Magnetic moments of NdMn7O12 (Im-3)

The starting structure is Materials Project mp-1210129.

VASP relaxed the atoms and the lattice in PBE+U, with PBE PAW potentials (O, Mn_pv, Nd_3), a 520 eV cutoff, Gaussian smearing of 0.05 eV, U = 3.9 eV on Mn d and 4×4×4 k-points along the computed cell's own vectors. r2SCAN was run once at that geometry, with no U, from the same starting spins. The spins are collinear and spin–orbit coupling is left out, so no moment has an orbital part. An atom's moment is the part within a sphere round it, so the atoms' moments needn't add up to the cell's. In a test, such moments on V to Ni lay typically 0.2 to 0.4 μB from measured ordered moments. In a test, a search of spin orders like the one below ended with antiparallel spins for three in four known antiferromagnets, and with parallel ones for seven in eight ferromagnets.

Computing times, on virtual CPUs of a shared Intel Xeon server
Method | k-points | Work | Runs | Total CPU time
PBE+U (VASP) | 4×4×4 | 1 cell of 20 atoms, relaxed | 5 | 3.7 h
r2SCAN (VASP) | 4×4×4 | 1 cell of 20 atoms, fixed geometry | 1 | 20 min
A total includes any relaxation, mostly from another method's geometry, and further runs for band edges, spin states, other properties or references, whose cells and meshes can differ.

The 4f electrons of Nd are frozen in the core, as in Nd³⁺, so no computed moment includes theirs. By Hund's rules the free ion has 3.27 μB, from spin and orbit together, and a crystal's field can lower that. In a metal, r2SCAN tends to overstate moments. The PBE+U formation energy is against the pure elements, each relaxed by the same method but with no U on Mn. It includes the fitted corrections of Wang et al. (2021) that the Materials Project uses: −0.687 eV for each O and −1.668 eV for each Mn. In a test on known compounds, such values lay typically 0.05 eV per atom from measured enthalpies, and over 0.18 in one case of ten. It doesn't show whether the crystal is stable against other compounds.

The crystal is cubic (Im-3). Its 20-atom cell in extended XYZ format, in Å:
20
Lattice="-3.7821 3.7821 3.7821 3.7821 -3.7821 3.7821 3.7821 3.7821 -3.7821" pbc="T T T"
O 3.782 2.464 1.462
O 0 1.318 2.32
O 3.782 2.464 -1.462
O 0 1.318 5.244
O 2.464 -1.462 3.782
O 1.318 5.244 0
O 1.318 2.32 0
O 2.464 1.462 3.782
O 1.462 3.782 2.464
O 2.32 0 1.318
O 5.244 0 1.318
O -1.462 3.782 2.464
Mn 0 0 3.782
Mn -1.891 1.891 1.891
Mn 1.891 1.891 -1.891
Mn 3.782 0 0
Mn 1.891 -1.891 1.891
Mn 1.891 1.891 1.891
Mn 0 3.782 0
Nd 0 0 0

Spin moments in μB, without the 4f electrons of Nd, in the same order of atoms:
PBE+U: −0.08 −0.08 −0.08 −0.08 −0.08 −0.08 −0.08 −0.08 −0.08 −0.08 −0.08 −0.08 4.06 3.98 3.98 4.06 3.98 3.98 4.06 0.03
r2SCAN: 0.00 0.00 0.00 0.00 0.00 0.00 0.00 0.00 0.00 0.00 0.00 0.00 3.94 3.79 3.79 3.94 3.79 3.79 3.94 0.02

Net spin moment of the 20-atom cell, without the 4f electrons of Nd: PBE+U gives 28.00 μB, r2SCAN gives 28.00 μB
Formation energy: PBE+U gives −2.239 eV/atom
Volume: PBE+U gives 10.82 Å³ per atom

In PBE+U the state given has parallel spins, and no gap or one of under 0.1 eV. Its spins started with sizes of 5 μB on Mn. The crystal was first relaxed from a start with parallel spins, and two other patterns of signs were then tried at that geometry. The first state is the one given. The nearest other had antiparallel spins that don't cancel, with a net moment of 4.00 μB for this cell, and lay 88 meV per atom of Mn above it. An order that wasn't tried may lie lower. The relaxation kept the symmetry of the atoms and their starting spins. Any distortions of under 0.02 Å were then averaged out.